Computed properties of Mg4HgO5 (I4/m)

Mg4HgO5 was built from Cd4HgO5 (I4/m) by replacing Cd by Mg.

Structure relaxed by PBEsol in the program VASP. Also run on that structure: the hybrid HSE06 (VASP). Relaxed separately: the machine-learned potential SevenNet-0.

Computing times, on virtual CPUs of a shared AMD EPYC server
Method | k-points | One run
PBEsol (VASP) | 7×7×7 | 2 min on 1 CPU
HSE06 (VASP) | 4×4×4 | 10 min on 16 CPUs
SevenNet-0 | n/a | under 1 s on 1 CPU
One run is the wall time to compute the 10-atom cell from scratch, at fixed geometry with those k-points, plus any analysis of its bands, orbitals and charges, which differs between methods.

Spin-orbit coupling is left out of the properties listed below, though the crystal holds Hg. Optical values are for the mean permittivity over polarisations, from direct transitions, broadened by 0.1 eV or more, and lack excitons, local fields and phonons. They have a k-mesh of their own (10×10×10), which can leave them a few per cent off. For HSE06 they come from the transitions of PBEsol, all moved by the difference between the direct gaps, which can jump by a few tenths of an eV where that gap changes its k-point or its bands. The onset of absorption is not the band gap. In tests on known crystals, it was typically 23% too low in PBEsol and 8% too low in r2SCAN, but 9% too high with the hybrid HSE06. In tests on transparent crystals, the index at 589 nm was typically 11% too high in PBEsol and 6% too high in r2SCAN, and 3 or 4% off with the hybrid HSE06. In tests on known crystals, the index and extinction at 193 nm were typically 0.1 off, and at times 0.6. A method whose gap is too narrow can find absorption in a crystal that is really transparent at that wavelength.

The crystal is tetragonal (I4/m). Its primitive cell in POSCAR format:
Mg4HgO5
1.0
-3.4857 3.4857 2.1632
3.4857 -3.4857 2.1632
3.4857 3.4857 -2.1632
O Mg Hg
5 4 1
Direct
0.5 0.5 0
0.1189 0.6746 0.7935
0.8811 0.3254 0.2065
0.3254 0.1189 0.4443
0.6746 0.8811 0.5557
0.1937 0.3915 0.5852
0.8063 0.6085 0.4148
0.6085 0.1937 0.8022
0.3915 0.8063 0.1978
0 0 0

Mg has 6 O at 2.04 to 2.27 Å; Hg has 6 O at 2.16 to 2.42 Å.

Property | PBEsol | HSE06 | SevenNet-0
Band gap (eV) | 0.83 | 2.12 | n/a
Formation energy (eV/atom) | −2.213 | n/a | n/a
Volume per atom (Å³) | 10.51 | n/a | 10.86
Onset of strong absorption (10 per μm), in eV | 2.75 | 3.81 | n/a
Reflectance at 589 nm (%) | 18.8 | 12.2 | n/a
Refractive index at 589 nm | 2.52 | 2.07 | n/a
Extinction coefficient at 193 nm | 0.82 | 0.51 | n/a
Bulk modulus (GPa) | n/a | n/a | 150

In PBEsol the gap is indirect; the valence edge is mainly O p and Hg d; the conduction edge is mainly Hg s, O p and O s.

At 0 K, SevenNet-0 finds no imaginary vibration in a supercell of 80 atoms.